Relaxed structures: SrAuP

Films of SrAuP with (100) faces were cut to different thicknesses. Each has the bulk's composition, and bare surfaces. Indices refer to the conventional cell of the ordered crystal (I41md). The in-plane lattice was held at the bulk's, and all atoms relaxed.

SrAuP (I41md), relaxed in PBEsol:
{"group": "I4_1md", "cell": {"a": 4.271, "c": 14.782}, "sites": [["Au", "4a", 0, 0, 0.584], ["P", "4a", 0, 0, 0.4155], ["Sr", "4a", 0, 0, 0.9999]]}

SrAuP (I41md), relaxed in r2SCAN+D3(BJ):
{"group": "I4_1md", "cell": {"a": 4.283, "c": 14.873}, "sites": [["Au", "4a", 0, 0, 0.5839], ["P", "4a", 0, 0, 0.4156], ["Sr", "4a", 0, 0, 0.9999]]}

The (100) surface of SrAuP (I41md), 4.3 Å film, relaxed in r2SCAN:
12
Lattice="14.9384 0 0 0 4.3165 0 0 0 15.1356" pbc="T T F"
Sr 12.041 0 5.764
Sr 6.818 2.158 6.204
P 9.865 2.158 6.478
Au 8.957 0 6.942
P 14.001 2.158 7.01
Au 4.319 0 7.2
Au 11.789 2.158 7.936
P 6.532 0 8.126
Au 1.487 2.158 8.193
P 2.396 0 8.658
Sr 14.287 0 8.932
Sr 4.572 2.158 9.372

The (100) surface of SrAuP (I41md), 4.3 Å film, relaxed in PBEsol:
12
Lattice="14.7817 0 0 0 4.2713 0 0 0 15.1356" pbc="T T F"
Sr 11.903 0 5.81
Sr 6.745 2.136 6.197
P 9.767 2.136 6.558
Au 8.827 0 7.023
P 13.873 2.136 7.009
Au 4.299 0 7.154
Au 11.689 2.136 7.981
P 6.482 0 8.126
Au 1.436 2.136 8.113
P 2.376 0 8.577
Sr 14.135 0 8.939
Sr 4.513 2.136 9.326

The (100) surface of SrAuP (I41md), 4.3 Å film, relaxed in r2SCAN+D3(BJ):
12
Lattice="14.8731 0 0 0 4.2833 0 0 0 15.1356" pbc="T T F"
Sr 11.993 0 5.757
Sr 6.776 2.142 6.189
P 9.827 2.142 6.482
Au 8.901 0 6.966
P 13.95 2.142 7.001
Au 4.308 0 7.188
Au 11.744 2.142 7.948
P 6.514 0 8.135
Au 1.464 2.142 8.169
P 2.391 0 8.654
Sr 14.213 0 8.947
Sr 4.557 2.142 9.378

The (100) surface of SrAuP (I41md), 6.4 Å film, relaxed in r2SCAN:
18
Lattice="14.9384 0 0 0 4.3165 0 0 0 17.2713" pbc="T T F"
P 2.415 0 6.228
Sr 11.652 0 6.385
Au 1.198 2.158 6.358
P 13.71 2.158 6.512
Au 4.687 0 6.805
Sr 7.273 2.158 6.76
Sr 0.092 0 8.636
P 6.324 0 8.636
Au 8.979 0 8.636
Sr 3.348 2.158 8.636
P 10.06 2.158 8.636
Au 12.513 2.158 8.636
Au 4.687 0 10.466
Sr 7.273 2.158 10.511
P 13.71 2.158 10.76
Sr 11.652 0 10.887
Au 1.198 2.158 10.914
P 2.415 0 11.043

The (100) surface of SrAuP (I41md), 6.4 Å film, relaxed in PBEsol:
18
Lattice="14.7817 0 0 0 4.2713 0 0 0 17.2713" pbc="T T F"
P 2.38 0 6.25
Sr 11.499 0 6.426
Au 1.19 2.136 6.365
P 13.566 2.136 6.516
Au 4.652 0 6.804
Sr 7.204 2.136 6.774
Sr 0.103 0 8.636
P 6.257 0 8.636
Au 8.854 0 8.636
Sr 3.335 2.136 8.636
P 9.962 2.136 8.636
Au 12.401 2.136 8.636
Au 4.652 0 10.467
Sr 7.204 2.136 10.498
Sr 11.499 0 10.845
P 13.566 2.136 10.756
Au 1.19 2.136 10.906
P 2.38 0 11.021

The (100) surface of SrAuP (I41md), 6.4 Å film, relaxed in r2SCAN+D3(BJ):
18
Lattice="14.8731 0 0 0 4.2833 0 0 0 17.2713" pbc="T T F"
P 2.408 0 6.237
Sr 11.571 0 6.391
Au 1.188 2.142 6.357
P 13.645 2.142 6.507
Sr 7.251 2.142 6.747
Au 4.681 0 6.799
Sr 0.094 0 8.636
P 6.3 0 8.636
Au 8.929 0 8.636
Sr 3.344 2.142 8.636
P 10.023 2.142 8.636
Au 12.473 2.142 8.636
Au 4.681 0 10.472
Sr 7.251 2.142 10.524
P 13.645 2.142 10.764
Sr 11.571 0 10.88
Au 1.188 2.142 10.914
P 2.408 0 11.034

The (100) surface of SrAuP (I41md), 8.5 Å film, relaxed in r2SCAN:
24
Lattice="14.9384 0 0 0 4.3165 0 0 0 19.4069" pbc="T T F"
P 2.372 0 6.424
Sr 11.643 0 6.399
Au 1.224 2.158 6.465
P 13.707 2.158 6.611
Au 4.685 0 6.731
Sr 7.201 2.158 6.699
P 10.023 2.158 8.278
Au 8.846 0 8.418
Sr 0.071 0 8.595
P 6.264 0 8.566
Sr 3.579 2.158 8.698
Au 12.511 2.158 8.742
Au 5.042 0 10.665
Sr 11.048 0 10.709
Sr 7.54 2.158 10.812
P 13.733 2.158 10.841
Au 1.377 2.158 10.989
P 2.554 0 11.129
Sr 14.67 0 12.708
Au 12.154 2.158 12.675
P 6.238 0 12.796
Au 8.693 0 12.942
Sr 4.173 2.158 13.008
P 9.841 2.158 12.983

The (100) surface of SrAuP (I41md), 8.5 Å film, relaxed in PBEsol:
24
Lattice="14.7817 0 0 0 4.2713 0 0 0 19.4069" pbc="T T F"
Sr 11.517 0 6.44
P 2.339 0 6.452
Au 1.215 2.136 6.486
P 13.574 2.136 6.624
Sr 7.111 2.136 6.716
Au 4.639 0 6.758
P 9.927 2.136 8.271
Au 8.746 0 8.387
Sr 0.071 0 8.633
P 6.205 0 8.585
Sr 3.54 2.136 8.731
Au 12.381 2.136 8.739
Au 4.99 0 10.668
Sr 10.931 0 10.676
Sr 7.462 2.136 10.774
P 13.596 2.136 10.822
Au 1.355 2.136 11.02
P 2.536 0 11.136
Au 12.03 2.136 12.649
Sr 14.502 0 12.691
P 6.183 0 12.783
Au 8.605 0 12.92
Sr 4.126 2.136 12.967
P 9.73 2.136 12.955

The (100) surface of SrAuP (I41md), 8.5 Å film, relaxed in r2SCAN+D3(BJ):
24
Lattice="14.8731 0 0 0 4.2833 0 0 0 19.4069" pbc="T T F"
P 2.366 0 6.429
Sr 11.569 0 6.401
Au 1.211 2.142 6.468
P 13.641 2.142 6.614
Au 4.677 0 6.724
Sr 7.183 2.142 6.685
P 9.982 2.142 8.306
Au 8.798 0 8.441
Sr 0.072 0 8.607
P 6.238 0 8.568
Sr 3.571 2.142 8.695
Au 12.459 2.142 8.746
Au 5.022 0 10.661
Sr 11.008 0 10.712
Sr 7.508 2.142 10.8
P 13.675 2.142 10.839
Au 1.362 2.142 10.966
P 2.545 0 11.101
Sr 14.619 0 12.722
Au 12.113 2.142 12.683
P 6.204 0 12.793
Au 8.647 0 12.939
Sr 4.133 2.142 13.006
P 9.802 2.142 12.978

The (100) surface of SrAuP (I41md), 10.7 Å film, relaxed in r2SCAN:
30
Lattice="14.9384 0 0 0 4.3165 0 0 0 21.5426" pbc="T T F"
P 2.443 0 6.255
Au 1.238 2.158 6.346
Sr 11.628 0 6.372
P 13.71 2.158 6.471
Au 4.714 0 6.794
Sr 7.198 2.158 6.823
P 10.007 2.158 8.274
Sr 0.044 0 8.462
Au 8.897 0 8.544
Sr 3.518 2.158 8.646
Au 12.511 2.158 8.623
P 6.279 0 8.691
P 2.42 0 10.771
Au 4.927 0 10.771
Sr 11.292 0 10.771
Au 1.133 2.158 10.771
Sr 7.551 2.158 10.771
P 13.617 2.158 10.771
P 6.279 0 12.851
Sr 3.518 2.158 12.896
Au 12.511 2.158 12.919
Au 8.897 0 12.999
Sr 0.044 0 13.081
P 10.007 2.158 13.268
Au 4.714 0 14.748
Sr 7.198 2.158 14.72
P 13.71 2.158 15.072
Sr 11.628 0 15.17
Au 1.238 2.158 15.197
P 2.443 0 15.288

The (100) surface of SrAuP (I41md), 10.7 Å film, relaxed in PBEsol:
30
Lattice="14.7817 0 0 0 4.2713 0 0 0 21.5426" pbc="T T F"
P 2.4 0 6.315
Sr 11.485 0 6.416
Au 1.223 2.136 6.376
P 13.563 2.136 6.5
Au 4.674 0 6.812
Sr 7.131 2.136 6.837
P 9.905 2.136 8.297
Sr 0.044 0 8.492
Au 8.784 0 8.57
Au 12.379 2.136 8.639
P 6.217 0 8.702
Sr 3.501 2.136 8.671
P 2.406 0 10.771
Au 4.896 0 10.771
Sr 11.158 0 10.771
Au 1.138 2.136 10.771
Sr 7.465 2.136 10.771
P 13.481 2.136 10.771
P 6.217 0 12.841
Sr 3.501 2.136 12.872
Au 12.379 2.136 12.903
Au 8.784 0 12.973
Sr 0.044 0 13.05
P 9.905 2.136 13.246
Au 4.674 0 14.73
Sr 7.131 2.136 14.706
P 13.563 2.136 15.043
Sr 11.485 0 15.127
P 2.4 0 15.228
Au 1.223 2.136 15.166

The (100) surface of SrAuP (I41md), 10.7 Å film, relaxed in r2SCAN+D3(BJ):
30
Lattice="14.8731 0 0 0 4.2833 0 0 0 21.5426" pbc="T T F"
P 2.432 0 6.281
Sr 11.556 0 6.382
Au 1.224 2.142 6.365
P 13.643 2.142 6.484
Au 4.706 0 6.794
Sr 7.178 2.142 6.817
P 9.966 2.142 8.307
Sr 0.041 0 8.485
Au 8.845 0 8.57
Au 12.455 2.142 8.634
P 6.253 0 8.698
Sr 3.516 2.142 8.655
P 2.419 0 10.771
Au 4.914 0 10.771
Sr 11.234 0 10.771
Au 1.138 2.142 10.771
Sr 7.516 2.142 10.771
P 13.566 2.142 10.771
P 6.253 0 12.845
Sr 3.516 2.142 12.888
Au 12.455 2.142 12.908
Au 8.845 0 12.973
Sr 0.041 0 13.058
P 9.966 2.142 13.235
Au 4.706 0 14.748
Sr 7.178 2.142 14.726
P 13.643 2.142 15.058
Sr 11.556 0 15.161
Au 1.224 2.142 15.178
P 2.432 0 15.262
